Tetragonal RuFe3Ga4 from first principles

This crystal was built from RuFe3Al4 (P4/mmm) by replacing Al by Ga.

PBEsol: plane-wave DFT (our DFT code), gave the structure
HSE06: hybrid DFT (our DFT code), relaxed for itself
PET-OMat-S: machine-learned potential, relaxed for itself

Computing times, on virtual CPUs of a shared AMD EPYC server
Method | k-points | One run
PBEsol (our DFT code) | 14×14×4 | 92 s on 1 CPU
r2SCAN (VASP) | 14×14×4 | not given
HSE06 (our DFT code) | 11×11×3 | 46 s on 12 CPUs
PET-OMat-S | n/a | under 1 s on 1 CPU
PBEsol+DMFT (w2dynamics) | 14×14×4 | not given
One run is the wall time to compute the 8-atom cell from scratch, at fixed geometry with those k-points, plus any analysis of its bands, orbitals and charges, which differs between methods. DMFT's k-points and times are for primitive cells, which can have fewer atoms, and one run covers its bands and all the iterations of its loop.

A machine-learned potential finds that this structure, once disturbed, distorts and gains at least 12 meV per atom. HSE06 tends to make a metal's bands too wide and its moments too large, so a GGA is often nearer to measurement. Bulk RuFe3Ga4 was computed with parallel spins. At its relaxed geometry under PBEsol, the lower of two antiparallel starts ends within 15 meV per magnetic atom, so the true order is left open.

data_RuFe3Ga4
_symmetry_space_group_name_H-M 'P4/mmm'
_symmetry_Int_Tables_number 123
_cell_length_a 2.906
_cell_length_b 2.906
_cell_length_c 11.465
_cell_angle_alpha 90
_cell_angle_beta 90
_cell_angle_gamma 90
loop_
_atom_site_label
_atom_site_fract_x
_atom_site_fract_y
_atom_site_fract_z
Ga1 0.5 0.5 0.1219
Ga2 0.5 0.5 0.366
Fe1 0 0 0
Fe2 0 0 0.2414
Ru1 0 0 0.5

At 0 K, PBEsol finds no imaginary vibration at the zone centre, though PET-OMat-S finds it unstable, with imaginary vibration in a supercell of 32 atoms (down to 105i cm⁻¹).

Formation energy (eV/atom): PBEsol gives −0.166, PET-OMat-S gives −0.091
Spin moment per atom (μB): PBEsol gives 0.30, HSE06 gives 1.05
Volume per atom (Å³): PBEsol gives 12.10, PET-OMat-S gives 12.90
Bulk modulus (GPa): PBEsol gives 200, PET-OMat-S gives 122

It has no band gap in PBEsol, and the states at the Fermi level are mainly Fe d. It has none in HSE06 either. VdW-DF2 in the program VASP disagrees on the formation energy, giving 0.098 eV/atom. Dynamical mean-field theory (PBEsol+DMFT in w2dynamics; U = 6.6 eV and J = 0.82 eV on Fe d; U = 4.7 eV and J = 0.62 eV on Ru d) describes the paramagnet at 600 K. Such results depend on U and J. The paramagnet is a Fermi liquid. It has a mass enhancement of 1.9 and unscreened d moments of up to 0.9 μB.